Crystal record: CaPbCl4 (P4/mmm)

This crystal was derived from BaPbCl4 (P4/mmm) by replacing Ba by Ca.

How was it computed?
The geometry is from r2SCAN (our DFT code, 500 eV cutoff) under symmetry constraints. Single-point runs followed with the hybrid HSE06 (VASP) and the hybrid DD-RSH-CAM+SOC (our DFT code). Values from PBEsol (our DFT code) follow a separate relaxation.

Computing times, on virtual CPUs of a shared AMD EPYC server
Method | k-points | One run
r2SCAN (our DFT code) | 5×5×4 | 17 s on 1 CPU
PBEsol (our DFT code) | 5×5×4 | 8.4 s on 1 CPU
r2SCAN-L (VASP) | 5×5×4 | not given
rSCAN (VASP) | 5×5×4 | not given
HSE06 (VASP) | 3×3×2 | not given
DD-RSH-CAM+SOC (our DFT code) | 3×3×2 | 3.7 min on 1 CPU
HSE06+BSE (VASP) | 6×6×4 | not given
One run is the wall time to compute the 6-atom cell from scratch, at fixed geometry with those k-points, plus any analysis of its bands, orbitals and charges, which differs between methods. One run of DD-RSH-CAM+SOC (our DFT code) leaves out the run for its permittivity. The time of a method with +BSE in its name includes its semilocal bands and screening, but not the run whose gap it borrows.

A machine-learned potential finds that this structure, once disturbed, distorts and gains at least 35 meV per atom. DD-RSH-CAM is a range-separated dielectric-dependent hybrid on PBE, with full exact exchange at short range and a share 1/ε∞ at long range. Its range is here the published mean, and isn't fitted. By the cell's electronic permittivity in r2SCAN, 1/ε∞ is 27.6%.

Where are the atoms?
data_CaPbCl4
_symmetry_space_group_name_H-M 'P4/mmm'
_symmetry_Int_Tables_number 123
_cell_length_a 4.838
_cell_length_b 4.838
_cell_length_c 6.885
_cell_angle_alpha 90
_cell_angle_beta 90
_cell_angle_gamma 90
loop_
_atom_site_label
_atom_site_fract_x
_atom_site_fract_y
_atom_site_fract_z
Cl1 0 0.5 0.2404
Ca1 0 0 0
Pb1 0.5 0.5 0.5

Ca has 8 Cl at 2.93 Å; Pb has 8 Cl at 3.01 Å.

What does the calculation predict?
Band gap (eV): r2SCAN gives 3.76, HSE06 gives 4.33, PBEsol gives 3.14, DD-RSH-CAM+SOC gives 4.92
Formation energy (eV/atom): r2SCAN gives −2.036, PBEsol gives −1.817
Volume per atom (Å³): r2SCAN gives 26.86, PBEsol gives 25.94
Mean static permittivity: r2SCAN gives 17.6, PBEsol gives 16.7
Bulk modulus (GPa): PBEsol gives 43
Harmonic-mean electron mass (m_e): r2SCAN gives 0.448, PBEsol gives 0.421

In r2SCAN the gap is indirect; the valence edge is mainly Cl p; the conduction edge is mainly Pb p. Excitons were added by the Bethe-Salpeter equation (HSE06+BSE, in VASP), on PBEsol bands moved rigidly to the gap of HSE06. The equation's k-mesh and limited bands can put its refractive index 5% off, or 10% near the absorption edge. HSE06's gap is often 1 to 3 eV too narrow in a wide-gap crystal, and about 1 eV in a thin film, which puts the excitons too low by as much, and an index up to 15% too high. In HSE06+BSE, the mean refractive index at 589 nm is 2.20. The cohesive energies that follow leave out zero-point motion and spin-orbit coupling. Auxiliary-field quantum Monte Carlo (AFQMC, in our DFT code with VASP) gives a cohesive energy of 3.81 ± 0.12 eV/atom at the r2SCAN geometry, while PBEsol gives 3.78, r2SCAN gives 3.71, Hartree-Fock gives 2.65 and the RPA on Hartree-Fock's orbitals gives 3.57.

What is known of its stability?
At 0 K, r2SCAN finds no imaginary vibration at the zone centre, though the machine-learned potential SevenNet-0 finds it unstable, with imaginary vibration in a supercell of 48 atoms (down to 35i cm⁻¹).